Relaxed structures: GaAlNSb

In GaAlNSb, every Al atom was replaced by B or In. Each began in the structure of GaAlNSb, and the atoms and the lattice relaxed within its symmetry.

GaAlNSb (R3m), unstable to distortion according to a learned potential, relaxed in rVV10:
{"group": "R3m", "cell": {"a": 3.206, "c": 26.495}, "sites": [["Al", "3a", 0, 0, 0.0525], ["Ga", "3a", 0, 0, 0.4849], ["N", "3a", 0, 0, 0.1244], ["Sb", "3a", 0, 0, 0.5882]]}

GaBNSb (R3m), relaxed in rVV10:
{"group": "R3m", "cell": {"a": 3.531, "c": 17.608}, "sites": [["B", "3a", 0, 0, 0.0234], ["Ga", "3a", 0, 0, 0.4811], ["N", "3a", 0, 0, 0.1109], ["Sb", "3a", 0, 0, 0.6345]]}

GaInNSb (R3m), unstable to distortion according to a learned potential, relaxed in rVV10:
{"group": "R3m", "cell": {"a": 3.254, "c": 27.805}, "sites": [["Ga", "3a", 0, 0, 0.4859], ["In", "3a", 0, 0, 0.0474], ["N", "3a", 0, 0, 0.1305], ["Sb", "3a", 0, 0, 0.5862]]}
